Relaxed structures: GaAlAsBi

Films of GaAlAsBi with (11-20) faces were cut to different thicknesses. Each has the bulk's composition, and bare surfaces. Indices refer to the conventional cell of the ordered crystal (R3m). The in-plane lattice was held at the bulk's, and all atoms relaxed.

The (11-20) surface of GaAlAsBi (R3m), 6.3 Å film, relaxed in LDA:
12
Lattice="7.3193 0 0 -2.4172 6.8726 0 0 0 17.2066" pbc="T T F"
Bi 1.254 4.202 6.086
As 6.127 0.891 6.42
Al 1.556 6.767 6.906
Ga -1.102 3.255 7.027
Ga 6.952 0.087 8.603
Bi 2.222 1.012 8.603
Al 2.298 3.758 8.603
As 4.704 4.43 8.603
Ga -1.102 3.255 10.18
Al 1.556 6.767 10.301
As 6.127 0.891 10.787
Bi 1.254 4.202 11.121

The (11-20) surface of GaAlAsBi (R3m), 8.4 Å film, relaxed in LDA:
16
Lattice="7.3193 0 0 -2.4172 6.8726 0 0 0 19.3099" pbc="T T F"
Bi 1.215 4.248 5.919
As 6.135 0.876 6.55
Al 1.582 6.694 7.03
Ga -1.012 3.252 7.118
Al 2.426 3.631 8.291
Ga 7.073 0.01 8.635
As 4.754 4.377 8.623
Bi 2.304 0.966 8.755
Bi 1.095 4.403 10.555
As 5.963 0.941 10.687
Ga 5.864 3.447 10.675
Al 3.635 0.195 11.019
Ga -2.221 6.688 12.192
Al 2.791 3.258 12.28
As 4.926 4.312 12.76
Bi 2.424 0.811 13.391

The (11-20) surface of GaAlAsBi (R3m), 10.5 Å film, relaxed in LDA:
20
Lattice="7.3193 0 0 -2.4172 6.8726 0 0 0 21.4132" pbc="T T F"
Bi 1.265 4.172 5.997
As 6.177 0.877 6.549
Al 1.625 6.68 6.916
Ga -1.006 3.241 7.16
Al 2.434 3.613 8.414
Bi 2.303 0.938 8.551
Ga 7.087 0.023 8.659
As 4.765 4.386 8.683
Al 3.701 0.146 10.707
As 6.019 0.921 10.707
Ga 5.885 3.44 10.707
Bi 1.153 4.332 10.707
As 4.765 4.386 12.73
Ga 7.087 0.023 12.754
Bi 2.303 0.938 12.863
Al 2.434 3.613 12.999
Ga -1.006 3.241 14.254
Al 1.625 6.68 14.497
As 6.177 0.877 14.864
Bi 1.265 4.172 15.416

The (11-20) surface of GaAlAsBi (R3m), 12.6 Å film, relaxed in LDA:
24
Lattice="7.3193 0 0 -2.4172 6.8726 0 0 0 23.5165" pbc="T T F"
Bi 1.244 4.2 5.905
As 6.183 0.862 6.615
Al 1.625 6.657 6.971
Ga -0.972 3.243 7.173
Al 2.476 3.593 8.27
Bi 2.33 0.936 8.643
Ga 7.114 0.001 8.71
As 4.784 4.366 8.698
Bi 1.152 4.326 10.52
Ga 5.908 3.432 10.736
Al 3.713 0.117 10.81
As 6.027 0.914 10.762
Al 2.504 3.553 12.706
As 4.819 4.35 12.754
Ga 4.699 6.868 12.78
Bi 2.361 0.89 12.996
As 5.993 0.929 14.818
Ga 5.905 3.438 14.806
Bi 1.122 4.372 14.874
Al 3.685 0.157 15.247
Ga -2.181 6.679 16.344
Al 2.833 3.22 16.545
As 4.974 4.298 16.901
Bi 2.453 0.763 17.612
